Crystal record: ZrTiPt2Si4 (Pm)

The starting structure is that of TiSi (Pnma), with 1/2 of the Ti replaced by Pt and 1/4 of the Ti replaced by Zr in one ordered arrangement.

How was it computed?
r2SCAN: meta-GGA DFT (our DFT code), gave the structure
PBE: plane-wave DFT (our DFT code), relaxed for itself
PET-OMat-S: machine-learned potential, relaxed for itself
PBEsol: plane-wave DFT (GPAW), at the r2SCAN geometry

Computing times, on virtual CPUs of a shared Intel Xeon (Granite Rapids) server
Method | k-points | One run
r2SCAN (our DFT code) | 8×11×6 | 2 min on 4 CPUs
r2SCAN (VASP) | 8×11×6 | not given
PBE (our DFT code) | 8×11×6 | 2.7 min on 2 CPUs
PBEsol (GPAW) | 8×11×6 | not given
rSCAN (VASP) | 8×11×6 | not given
PET-OMat-S | n/a | under 1 s on 1 CPU
One run is the wall time to compute the 8-atom cell from scratch, at fixed geometry with those k-points, plus any analysis of its bands, orbitals and charges, which differs between methods.

The density of states is a broadened average over interpolated bands, and can be 20% or more from the value at the Fermi level itself.

Where are the atoms?
The crystal is monoclinic (Pm). Its primitive cell in POSCAR format:
ZrTiPt2Si4
1.0
4.7809 0 0.0209
0 3.6336 0
0.0329 0 7.2508
Si Ti Zr Pt
4 1 1 2
Direct
0.8464 0.5 0.5591
0.1594 0 0.4508
0.3477 0 0.9257
0.6478 0.5 0.0369
0.3482 0.5 0.6676
0.1402 0.5 0.1711
0.6532 0 0.3588
0.8571 0 0.83

What is known of its stability?
At 0 K, PET-OMat-S finds no imaginary vibration in a supercell of 32 atoms.

What does the calculation predict?
Method | Formation energy (eV/atom) | Bulk modulus (GPa) | Density of states within 0.4 eV of E_F (states/eV per atom)
r2SCAN | −0.541 | n/a | 0.42
PBE | −0.535 | n/a | 0.47
PET-OMat-S | −0.554 | 143 | n/a
PBEsol | n/a | n/a | 0.47